Relaxed structures: Ta2Zn3Al3

In Ta2Zn3Al3, one Zn atom in 12 (next to 4 Al, 4 Ta and 4 Zn) was replaced by Ga, Ag or In. All runs used one cell of 32 atoms, in which the atoms and the lattice relaxed.

Ta2Zn3Al3 (Pmmm), relaxed in r2SCAN+D3(BJ):
{"group": "Pmmm", "cell": {"a": 3.905, "b": 3.932, "c": 7.719}, "sites": [["Al", "1b", 0.5, 0, 0], ["Al", "1d", 0.5, 0, 0.5], ["Al", "1g", 0, 0.5, 0.5], ["Ta", "2q", 0, 0, 0.2515], ["Zn", "1e", 0, 0.5, 0], ["Zn", "2t", 0.5, 0.5, 0.249]]}

Ta2Zn3Al3 (Pmmm), relaxed in HSE06:
{"group": "Pmmm", "cell": {"a": 3.943, "b": 3.977, "c": 7.786}, "sites": [["Al", "1b", 0.5, 0, 0], ["Al", "1d", 0.5, 0, 0.5], ["Al", "1g", 0, 0.5, 0.5], ["Ta", "2q", 0, 0, 0.2528], ["Zn", "1e", 0, 0.5, 0], ["Zn", "2t", 0.5, 0.5, 0.2484]]}

Ta2Zn3Al3 (Pmmm), relaxed in HISS:
{"group": "Pmmm", "cell": {"a": 3.93, "b": 3.962, "c": 7.759}, "sites": [["Al", "1b", 0.5, 0, 0], ["Al", "1d", 0.5, 0, 0.5], ["Al", "1g", 0, 0.5, 0.5], ["Ta", "2q", 0, 0, 0.2528], ["Zn", "1e", 0, 0.5, 0], ["Zn", "2t", 0.5, 0.5, 0.2485]]}

Ga substituting for Zn (next to 4 Al, 4 Ta and 4 Zn) in Ta2Zn3Al3 (Pmmm), 1 in 12, relaxed in r2SCAN:
{"group": "Fmmm", "cell": {"a": 7.921, "b": 15.516, "c": 15.73}, "sites": [["Al", "8c", 0, 0.25, 0.25], ["Al", "8h", 0, 0.249, 0.5], ["Al", "16j", 0.25, 0.25, 0.1247], ["Al", "16n", 0.2456, 0, 0.3735], ["Ga", "4a", 0, 0, 0], ["Ta", "16k", 0.25, 0.1259, 0.25], ["Ta", "16o", 0.2472, 0.1246, 0], ["Zn", "4b", 0, 0, 0.5], ["Zn", "8i", 0, 0, 0.249], ["Zn", "16m", 0, 0.1252, 0.3753], ["Zn", "16m", 0, 0.1258, 0.1265]]}

Ga substituting for Zn (next to 4 Al, 4 Ta and 4 Zn) in Ta2Zn3Al3 (Pmmm), 1 in 12, relaxed in PBEsol:
{"group": "Fmmm", "cell": {"a": 7.885, "b": 15.483, "c": 15.688}, "sites": [["Al", "8c", 0, 0.25, 0.25], ["Al", "8h", 0, 0.2489, 0.5], ["Al", "16j", 0.25, 0.25, 0.1246], ["Al", "16n", 0.2455, 0, 0.3735], ["Ga", "4a", 0, 0, 0], ["Ta", "16k", 0.25, 0.1259, 0.25], ["Ta", "16o", 0.2471, 0.1244, 0], ["Zn", "4b", 0, 0, 0.5], ["Zn", "8i", 0, 0, 0.2488], ["Zn", "16m", 0, 0.1249, 0.3754], ["Zn", "16m", 0, 0.1254, 0.1265]]}

Ga substituting for Zn (next to 4 Al, 4 Ta and 4 Zn) in Ta2Zn3Al3 (Pmmm), 1 in 12, relaxed in r2SCAN+D3(BJ):
{"group": "Fmmm", "cell": {"a": 7.874, "b": 15.429, "c": 15.645}, "sites": [["Al", "8c", 0, 0.25, 0.25], ["Al", "8h", 0, 0.249, 0.5], ["Al", "16j", 0.25, 0.25, 0.1247], ["Al", "16n", 0.2457, 0, 0.3735], ["Ga", "4a", 0, 0, 0], ["Ta", "16k", 0.25, 0.1259, 0.25], ["Ta", "16o", 0.2473, 0.1246, 0], ["Zn", "4b", 0, 0, 0.5], ["Zn", "8i", 0, 0, 0.2489], ["Zn", "16m", 0, 0.1252, 0.3753], ["Zn", "16m", 0, 0.1257, 0.1264]]}

Ga substituting for Zn (next to 4 Al, 4 Ta and 4 Zn) in Ta2Zn3Al3 (Pmmm), 1 in 12, relaxed in HSE06:
{"group": "Fmmm", "cell": {"a": 7.968, "b": 15.555, "c": 15.789}, "sites": [["Al", "8c", 0, 0.25, 0.25], ["Al", "8h", 0, 0.249, 0.5], ["Al", "16j", 0.25, 0.25, 0.1247], ["Al", "16n", 0.2464, 0, 0.3736], ["Ga", "4a", 0, 0, 0], ["Ta", "16k", 0.25, 0.1264, 0.25], ["Ta", "16o", 0.2471, 0.1251, 0], ["Zn", "4b", 0, 0, 0.5], ["Zn", "8i", 0, 0, 0.2492], ["Zn", "16m", 0, 0.1248, 0.3753], ["Zn", "16m", 0, 0.1253, 0.1265]]}

Ga substituting for Zn (next to 4 Al, 4 Ta and 4 Zn) in Ta2Zn3Al3 (Pmmm), 1 in 12, relaxed in HISS:
{"group": "Fmmm", "cell": {"a": 7.939, "b": 15.499, "c": 15.733}, "sites": [["Al", "8c", 0, 0.25, 0.25], ["Al", "8h", 0, 0.249, 0.5], ["Al", "16j", 0.25, 0.25, 0.1247], ["Al", "16n", 0.2464, 0, 0.3736], ["Ga", "4a", 0, 0, 0], ["Ta", "16k", 0.25, 0.1264, 0.25], ["Ta", "16o", 0.2472, 0.125, 0], ["Zn", "4b", 0, 0, 0.5], ["Zn", "8i", 0, 0, 0.2492], ["Zn", "16m", 0, 0.1248, 0.3753], ["Zn", "16m", 0, 0.1253, 0.1264]]}

Ag substituting for Zn (next to 4 Al, 4 Ta and 4 Zn) in Ta2Zn3Al3 (Pmmm), 1 in 12, relaxed in r2SCAN:
{"group": "Fmmm", "cell": {"a": 7.939, "b": 15.59, "c": 15.71}, "sites": [["Ag", "4a", 0, 0, 0], ["Al", "8c", 0, 0.25, 0.25], ["Al", "8h", 0, 0.2475, 0], ["Al", "16j", 0.25, 0.25, 0.1255], ["Al", "16n", 0.2491, 0, 0.1239], ["Ta", "16k", 0.25, 0.1257, 0.25], ["Ta", "16o", 0.2427, 0.1287, 0.5], ["Zn", "4b", 0, 0, 0.5], ["Zn", "8i", 0, 0, 0.2499], ["Zn", "16m", 0, 0.1245, 0.3741], ["Zn", "16m", 0, 0.1251, 0.1244]]}

Ag substituting for Zn (next to 4 Al, 4 Ta and 4 Zn) in Ta2Zn3Al3 (Pmmm), 1 in 12, relaxed in PBEsol:
{"group": "Fmmm", "cell": {"a": 7.905, "b": 15.545, "c": 15.659}, "sites": [["Ag", "4a", 0, 0, 0], ["Al", "8c", 0, 0.25, 0.25], ["Al", "8h", 0, 0.2473, 0], ["Al", "16j", 0.25, 0.25, 0.1256], ["Al", "16n", 0.2488, 0, 0.1238], ["Ta", "16k", 0.25, 0.1255, 0.25], ["Ta", "16o", 0.2423, 0.1286, 0.5], ["Zn", "4b", 0, 0, 0.5], ["Zn", "8i", 0, 0, 0.2499], ["Zn", "16m", 0, 0.1241, 0.374], ["Zn", "16m", 0, 0.1247, 0.1243]]}

Ag substituting for Zn (next to 4 Al, 4 Ta and 4 Zn) in Ta2Zn3Al3 (Pmmm), 1 in 12, relaxed in r2SCAN+D3(BJ):
{"group": "Fmmm", "cell": {"a": 7.891, "b": 15.504, "c": 15.624}, "sites": [["Ag", "4a", 0, 0, 0], ["Al", "8c", 0, 0.25, 0.25], ["Al", "8h", 0, 0.2475, 0], ["Al", "16j", 0.25, 0.25, 0.1255], ["Al", "16n", 0.2493, 0, 0.124], ["Ta", "16k", 0.25, 0.1257, 0.25], ["Ta", "16o", 0.2426, 0.1286, 0.5], ["Zn", "4b", 0, 0, 0.5], ["Zn", "8i", 0, 0, 0.2498], ["Zn", "16m", 0, 0.1244, 0.3741], ["Zn", "16m", 0, 0.1251, 0.1244]]}

Ag substituting for Zn (next to 4 Al, 4 Ta and 4 Zn) in Ta2Zn3Al3 (Pmmm), 1 in 12, relaxed in HSE06:
{"group": "Fmmm", "cell": {"a": 7.979, "b": 15.645, "c": 15.765}, "sites": [["Ag", "4a", 0, 0, 0], ["Al", "8c", 0, 0.25, 0.25], ["Al", "8h", 0, 0.2479, 0], ["Al", "16j", 0.25, 0.25, 0.1254], ["Al", "16n", 0.2485, 0, 0.1238], ["Ta", "16k", 0.25, 0.1264, 0.25], ["Ta", "16o", 0.2434, 0.1291, 0.5], ["Zn", "4b", 0, 0, 0.5], ["Zn", "8i", 0, 0, 0.2501], ["Zn", "16m", 0, 0.1241, 0.3744], ["Zn", "16m", 0, 0.1246, 0.1243]]}

Ag substituting for Zn (next to 4 Al, 4 Ta and 4 Zn) in Ta2Zn3Al3 (Pmmm), 1 in 12, relaxed in HISS:
{"group": "Fmmm", "cell": {"a": 7.952, "b": 15.591, "c": 15.712}, "sites": [["Ag", "4a", 0, 0, 0], ["Al", "8c", 0, 0.25, 0.25], ["Al", "8h", 0, 0.248, 0], ["Al", "16j", 0.25, 0.25, 0.1254], ["Al", "16n", 0.2488, 0, 0.1238], ["Ta", "16k", 0.25, 0.1264, 0.25], ["Ta", "16o", 0.2435, 0.1291, 0.5], ["Zn", "4b", 0, 0, 0.5], ["Zn", "8i", 0, 0, 0.25], ["Zn", "16m", 0, 0.1241, 0.3744], ["Zn", "16m", 0, 0.1247, 0.1244]]}

In substituting for Zn (next to 4 Al, 4 Ta and 4 Zn) in Ta2Zn3Al3 (Pmmm), 1 in 12, relaxed in r2SCAN:
{"group": "Fmmm", "cell": {"a": 7.983, "b": 15.608, "c": 15.745}, "sites": [["Al", "8c", 0, 0.25, 0.25], ["Al", "8h", 0, 0.2483, 0], ["Al", "16j", 0.25, 0.25, 0.1254], ["Al", "16n", 0.239, 0, 0.3729], ["In", "4a", 0, 0, 0], ["Ta", "16k", 0.25, 0.126, 0.25], ["Ta", "16o", 0.2441, 0.1273, 0.5], ["Zn", "4b", 0, 0, 0.5], ["Zn", "8i", 0, 0, 0.2461], ["Zn", "16m", 0, 0.1261, 0.3739], ["Zn", "16m", 0, 0.1276, 0.1268]]}

In substituting for Zn (next to 4 Al, 4 Ta and 4 Zn) in Ta2Zn3Al3 (Pmmm), 1 in 12, relaxed in PBEsol:
{"group": "Fmmm", "cell": {"a": 7.946, "b": 15.573, "c": 15.694}, "sites": [["Al", "8c", 0, 0.25, 0.25], ["Al", "8h", 0, 0.2479, 0], ["Al", "16j", 0.25, 0.25, 0.1254], ["Al", "16n", 0.2389, 0, 0.3729], ["In", "4a", 0, 0, 0], ["Ta", "16k", 0.25, 0.126, 0.25], ["Ta", "16o", 0.2434, 0.1273, 0.5], ["Zn", "4b", 0, 0, 0.5], ["Zn", "8i", 0, 0, 0.2458], ["Zn", "16m", 0, 0.1259, 0.3738], ["Zn", "16m", 0, 0.1271, 0.1267]]}

In substituting for Zn (next to 4 Al, 4 Ta and 4 Zn) in Ta2Zn3Al3 (Pmmm), 1 in 12, relaxed in r2SCAN+D3(BJ):
{"group": "Fmmm", "cell": {"a": 7.934, "b": 15.524, "c": 15.658}, "sites": [["Al", "8c", 0, 0.25, 0.25], ["Al", "8h", 0, 0.2484, 0], ["Al", "16j", 0.25, 0.25, 0.1254], ["Al", "16n", 0.239, 0, 0.3729], ["In", "4a", 0, 0, 0], ["Ta", "16k", 0.25, 0.1259, 0.25], ["Ta", "16o", 0.2444, 0.1273, 0.5], ["Zn", "4b", 0, 0, 0.5], ["Zn", "8i", 0, 0, 0.2462], ["Zn", "16m", 0, 0.1261, 0.374], ["Zn", "16m", 0, 0.1275, 0.1268]]}

In substituting for Zn (next to 4 Al, 4 Ta and 4 Zn) in Ta2Zn3Al3 (Pmmm), 1 in 12, relaxed in HSE06:
{"group": "Fmmm", "cell": {"a": 8.023, "b": 15.648, "c": 15.808}, "sites": [["Al", "8c", 0, 0.25, 0.25], ["Al", "8h", 0, 0.2488, 0], ["Al", "16j", 0.25, 0.25, 0.1253], ["Al", "16n", 0.2405, 0, 0.3729], ["In", "4a", 0, 0, 0], ["Ta", "16k", 0.25, 0.1266, 0.25], ["Ta", "16o", 0.2454, 0.1278, 0.5], ["Zn", "4b", 0, 0, 0.5], ["Zn", "8i", 0, 0, 0.2467], ["Zn", "16m", 0, 0.1255, 0.3742], ["Zn", "16m", 0, 0.1271, 0.1269]]}

In substituting for Zn (next to 4 Al, 4 Ta and 4 Zn) in Ta2Zn3Al3 (Pmmm), 1 in 12, relaxed in HISS:
{"group": "Fmmm", "cell": {"a": 7.998, "b": 15.588, "c": 15.75}, "sites": [["Al", "8c", 0, 0.25, 0.25], ["Al", "8h", 0, 0.2488, 0], ["Al", "16j", 0.25, 0.25, 0.1253], ["Al", "16n", 0.2406, 0, 0.3729], ["In", "4a", 0, 0, 0], ["Ta", "16k", 0.25, 0.1266, 0.25], ["Ta", "16o", 0.2454, 0.1277, 0.5], ["Zn", "4b", 0, 0, 0.5], ["Zn", "8i", 0, 0, 0.2468], ["Zn", "16m", 0, 0.1255, 0.3742], ["Zn", "16m", 0, 0.127, 0.1269]]}
